Ga2SnGeO7 (Cm)

This crystal was modelled from In2Ge2O7 (C2/m) by replacing 50% of the Ge by Sn in an ordered pattern, then replacing In by Ga.

We optimised the atoms and lattice with plane-wave HSE06 in VASP, keeping the symmetry. We then ran mBJ (VASP) on the result. For comparison we relaxed it with r2SCAN (VASP) and the machine-learned potential MACE-MPA-0.

Computing times, on virtual CPUs of a shared Intel Xeon server
Method | k-points | One run
HSE06 (VASP) | 3×3×3 | 6.4 min on 16 CPUs
r2SCAN (VASP) | 5×5×5 | 5.4 min on 1 CPU
mBJ (VASP) | 5×5×5 | 7.2 min on 1 CPU
r2SCANh (VASP) | 3×3×3 | 3.2 min on 16 CPUs
MACE-MPA-0 | n/a | under 1 s on 1 CPU
One run is the wall time to compute the 11-atom cell from scratch, at fixed geometry with those k-points, plus any analysis of its bands, orbitals and charges, which differs between methods. Semilocal runs correct the energies, forces and stresses of HSE06 (VASP) for a coarse k-mesh, and a single run's time leaves them out.

The cell's proportions changed by 24% as it relaxed. A machine-learned potential finds that this structure, once disturbed, distorts and gains at least 27 meV per atom. The HSE06 k-mesh is coarse, which can put its gap about 0.05 eV off.

Monoclinic, Cm (No. 8), with a = 6.665 Å, b = 7.940 Å, c = 5.369 Å, β = 109.3°
O 2a (0.973, 0, 0.390), 2a (0.430, 0, 0.834), 2a (0.547, 0, 0.334), 4b (0.221, 0.195, 0.182), 4b (0.310, 0.312, 0.736)
Sn 2a (0.276, 0, 0.445)
Ge 2a (0.807, 0, 0.579)
Ga 4b (0.453, 0.200, 0.042)

Ga has 5 O at 1.83 to 2.17 Å; Sn has 5 O at 1.95 to 2.08 Å; Ge has 4 O at 1.71 to 1.79 Å.

Band gap (eV): HSE06 gives 3.86, r2SCAN gives 2.64, mBJ gives 4.20
Formation energy (eV/atom): HSE06 gives −1.776, r2SCAN gives −1.883, MACE-MPA-0 gives −1.835
Volume per atom (Å³): HSE06 gives 12.19, r2SCAN gives 12.19, MACE-MPA-0 gives 12.58
Harmonic-mean electron mass (m_e): r2SCAN gives 0.271, mBJ gives 0.375

In HSE06 the gap is direct; the valence edge is mainly O p; the conduction edge is mainly O s, Sn s and Ga s.

At 0 K, MACE-MPA-0 finds it unstable, with imaginary vibration at the zone centre (down to 76i cm⁻¹).